Computed properties of Cr2SbCl (R-3m)

Cr2SbCl was derived from In2PCl (R-3m; itself made from InTe by substitution) by replacing P by Sb, then replacing In by Cr.

Method
Structure relaxed by PBEsol in the program VASP. Relaxed separately: the machine-learned potential PET-OMat-S.

Computing times, on virtual CPUs of a shared server
Method | k-points | One run
PBEsol (VASP) | 10×10×10 | 4.1 min on 1 CPU
PET-OMat-S | n/a | under 1 s on 1 CPU
One run is the wall time to compute the 4-atom cell from scratch, at fixed geometry with those k-points, plus any analysis of its bands, orbitals and charges, which differs between methods.

A machine-learned potential finds that this structure, once disturbed, distorts and gains at least 54 meV per atom. The density of states is a broadened average over interpolated bands, and can be 20% or more from the value at the Fermi level itself. The Fermi velocity is from interpolated bands, which at times puts it 10 to 20% too low. Bulk Cr2SbCl was computed with parallel spins. At its relaxed geometry under PBEsol, the lower of two antiparallel starts ends about 70 meV per magnetic atom higher, and no other order was tried.

Properties
Formation energy (eV/atom): PBEsol gives 0.203, PET-OMat-S gives 0.047
Spin moment per atom (μB): PBEsol gives 1.99
Volume per atom (Å³): PBEsol gives 20.13, PET-OMat-S gives 21.62
Bulk modulus (GPa): PET-OMat-S gives 46
Density of states at E_F (states/eV per atom): PBEsol gives 0.34
Mean Fermi velocity (10⁵ m/s): PBEsol gives 3.4

It has no band gap in PBEsol, and the states at the Fermi level are mainly Cr d.

Stability
At 0 K, PET-OMat-S finds it unstable, with imaginary vibration at the zone centre (down to 45i cm⁻¹). In PBEsol it is unstable against its elements.

Structure
The crystal is trigonal, R-3m (No. 166, hexagonal axes), with a = 3.773 Å, c = 19.586 Å. Its sites are Sb 3a (0, 0, 0); Cl 3b (0, 0, 1/2); Cr 6c (0, 0, 0.2515).